MgYPt2 (Fm-3m)

MgYPt2 was derived from MgYAu2 (Fm-3m) by replacing Au by Pt.

How was it computed?
We optimised the atoms and lattice with plane-wave r2SCAN in our DFT code, keeping the symmetry. For comparison we relaxed it with the hybrid HSE06 (our DFT code).

Computing times, on virtual CPUs of a shared AMD EPYC server
Method | k-points | One run
r2SCAN (our DFT code) | 9×9×9 | 18 s on 1 CPU
TM (VASP) | 9×9×9 | not given
SCAN (GPAW) | 9×9×9 | not given
HSE06 (our DFT code) | 7×7×7 | 29 s on 2 CPUs
HISS (our DFT code) | 7×7×7 | 31 s on 2 CPUs
One run is the wall time to compute the 4-atom cell from scratch, at fixed geometry with those k-points, plus any analysis of its bands, orbitals and charges, which differs between methods.

The plasma energy is the unscreened one, from the bands' slopes on the Fermi surface, which was sampled on a fine grid of its own, and not on the k-mesh. It is not the plasmon's energy, which is shifted by transitions between bands. Among metals that have been measured, Drude fits to optical data mostly come within 10% of such values for simple and noble metals. They are up to about 40% lower for transition metals and their compounds, and lower still for strongly correlated ones. Spin-orbit coupling can matter with Pt: in tests on metals with 5d elements, it lowered the plasma energy by 5% typically and 17% at most. The product ρλ of resistivity and mean free path follows from the Fermi surface alone, which was sampled on a fine grid of its own, and not on the k-mesh. It assumes one mean free path λ for all electrons, and gives neither ρ nor λ by itself. The smaller it is, the less resistivity a thin film's or wire's surfaces add. As a guide to real films it is rough: among metals that have been measured, fits to resistivity against thickness match it for some, and are larger for most, at times tenfold. Spin-orbit coupling can matter with Pt: in tests on W and Pt, it raised ρλ by 10 to 25%. HSE06 tends to make a metal's bands too wide and its moments too large, so a GGA is often nearer to measurement.

What does the calculation predict?
Method | Formation energy (eV/atom) | Volume per atom (Å³) | Drude plasma energy (mean over directions), in eV | Resistivity times mean free path, ρλ (mean over directions), in 10⁻¹⁶ Ω m²
r2SCAN | −1.068 | 18.70 | 7.03 | 8.93
HSE06 | −1.115 | 18.75 | n/a | n/a

It has no band gap in r2SCAN, and the states at the Fermi level are mainly Y d and Pt d. It has none in HSE06 or HISS either.

What is known of its stability?
At 0 K, PBEsol in our DFT code finds an imaginary vibration in a supercell of 864 atoms, which may only come from too few k-points, though LDA in the program VASP finds no imaginary vibration at the zone centre.

Where are the atoms?
The crystal is cubic (Fm-3m). Its primitive cell in POSCAR format:
MgYPt2
1.0
0 3.3443 3.3443
3.3443 0 3.3443
3.3443 3.3443 0
Mg Y Pt
1 1 2
Direct
0.5 0.5 0.5
0 0 0
0.25 0.25 0.25
0.75 0.75 0.75